Computed properties of PdV7Ge4 (P-3m1)

PdV7Ge4 was derived from PtNi7Ge4 (P-3m1; itself made from Ni2Ge by substitution) by replacing Pt by Pd, then replacing Ni by V.

Method
PBEsol: plane-wave DFT (our DFT code), gave the structure
HSE06: hybrid DFT (our DFT code), at the PBEsol geometry
MACE-MPA-0: machine-learned potential, relaxed for itself
r2SCAN: meta-GGA DFT (VASP), at the PBEsol geometry

Computing times, on virtual CPUs of a shared AMD EPYC server
Method | k-points | One run
PBEsol (our DFT code) | 9×9×3 | 32 s on 1 CPU
r2SCAN (VASP) | 9×9×3 | not given
HSE06 (our DFT code) | 9×9×3 | 66 s on 8 CPUs
HISS (our DFT code) | 9×9×3 | 74 s on 8 CPUs
MACE-MPA-0 | n/a | under 1 s on 1 CPU
One run is the wall time to compute the 12-atom cell from scratch, at fixed geometry with those k-points, plus any analysis of its bands, orbitals and charges, which differs between methods.

HSE06 tends to make a metal's bands too wide and its moments too large, so a GGA is often nearer to measurement. The density of states is a broadened average over interpolated bands, and can be 20% or more from the value at the Fermi level itself.

Structure
The crystal is trigonal (P-3m1). Its primitive cell in extended XYZ format, in Å:
12
Lattice="4.2606 0 0 -2.1303 3.6897 0 0 0 10.2361" pbc="T T T"
V 2.13 1.23 1.549
V 0 2.46 3.606
V 0 0 2.647
V 2.13 1.23 6.63
V 0 2.46 8.688
V 0 0 5.118
V 0 0 7.589
Ge 2.13 1.23 4.026
Ge 0 2.46 1.128
Ge 2.13 1.23 9.108
Ge 0 2.46 6.21
Pd 0 0 0

Properties
Property | Method and value
Formation energy (eV/atom) | PBEsol gives −0.286, MACE-MPA-0 gives −0.249
Volume per atom (Å³) | PBEsol gives 13.41, MACE-MPA-0 gives 13.76
Bulk modulus (GPa) | MACE-MPA-0 gives 163
Density of states within 0.4 eV of E_F (states/eV per atom) | PBEsol gives 0.99, HSE06 gives 0.68, r2SCAN gives 0.90

It has no band gap in PBEsol, and the states at the Fermi level are mainly V d. It has none in HSE06 or HISS either.

Stability
At 0 K, MACE-MPA-0 finds it unstable, with imaginary vibration in a supercell of 48 atoms (down to 42i cm⁻¹).